Relaxed structures: RbUAuTe3

Films of RbUAuTe3 with (110) faces were cut to different thicknesses. Each has the bulk's composition, and bare surfaces. Indices refer to the conventional cell of the ordered crystal (Cmcm). The in-plane lattice was held at the bulk's, and all atoms relaxed.

RbUAuTe3 (Cmcm), spin-polarized, relaxed in PBEsol:
{"group": "Cmcm", "cell": {"a": 4.309, "b": 16.205, "c": 11.127}, "sites": [["Au", "4c", 0, 0.4648, 0.75], ["Rb", "4c", 0, 0.2451, 0.25], ["Te", "4c", 0, 0.0718, 0.75], ["Te", "8f", 0, 0.3711, 0.5469], ["U", "4a", 0, 0, 0]]}

The (110) surface of RbUAuTe3 (Cmcm), 4.2 Å film, spin-polarized, relaxed in PBEsol:
12
Lattice="11.1266 0 0 0 8.3845 0 0 0 16.8679" pbc="T T F"
Te 5.993 6.909 7.107
Te 10.696 6.909 7.107
Rb 2.782 5.259 7.334
Au 8.345 8.053 7.396
Te 8.345 2.201 8.086
U 0 1.101 8.434
U 5.563 1.101 8.434
Te 2.782 0.002 8.782
Au 2.782 2.534 9.472
Rb 8.345 5.328 9.534
Te 0.43 3.678 9.761
Te 5.133 3.678 9.761

The (110) surface of RbUAuTe3 (Cmcm), 8.3 Å film, spin-polarized, relaxed in PBEsol:
24
Lattice="11.1266 0 0 0 8.3845 0 0 0 21.0271" pbc="T T F"
Rb 2.782 5.219 6.91
Te 5.993 6.83 7.22
Te 10.696 6.83 7.22
Au 8.345 7.991 7.4
Te 2.782 0.313 8.216
Te 8.345 2.15 8.167
U 5.672 0.837 8.866
U 11.018 0.837 8.866
Te 0.652 3.738 9.52
Te 4.911 3.738 9.52
Rb 8.345 5.379 9.795
Au 2.782 2.128 10.281
Au 8.345 1.176 10.746
Rb 2.782 6.309 11.233
Te 6.215 7.95 11.507
Te 10.475 7.95 11.507
U 0.109 2.467 12.161
U 5.454 2.467 12.161
Te 8.345 2.991 12.811
Te 2.782 1.154 12.86
Au 2.782 3.697 13.627
Te 0.43 4.858 13.807
Te 5.133 4.858 13.807
Rb 8.345 6.469 14.117

The (110) surface of RbUAuTe3 (Cmcm), 12.5 Å film, spin-polarized, relaxed in PBEsol:
36
Lattice="11.1266 0 0 0 8.3845 0 0 0 25.1863" pbc="T T F"
Te 5.962 6.913 6.951
Te 10.728 6.913 6.951
Rb 2.782 5.049 7.214
Au 8.345 8.031 7.174
Te 8.345 2.151 8.091
Te 2.782 0.262 8.296
U 5.68 0.838 8.718
U 11.01 0.838 8.718
Rb 8.345 5.47 9.398
Te 0.539 3.572 9.899
Te 5.025 3.572 9.899
Au 2.782 2.081 10.382
Au 8.345 1.07 10.686
Rb 2.782 6.219 11.222
Te 6.179 7.874 11.311
Te 10.511 7.874 11.311
Te 8.345 3.333 12.268
U 0 2.203 12.593
U 5.563 2.203 12.593
Te 2.782 1.072 12.918
Te 0.616 4.916 13.876
Te 4.947 4.916 13.876
Rb 8.345 6.571 13.964
Au 2.782 3.335 14.5
Au 8.345 2.324 14.804
Te 6.102 0.833 15.287
Te 10.588 0.833 15.287
Rb 2.782 7.32 15.788
U 0.116 3.567 16.468
U 5.447 3.567 16.468
Te 8.345 4.143 16.89
Te 2.782 2.255 17.096
Au 2.782 4.759 18.012
Rb 8.345 7.74 17.972
Te 0.398 5.877 18.236
Te 5.165 5.877 18.236
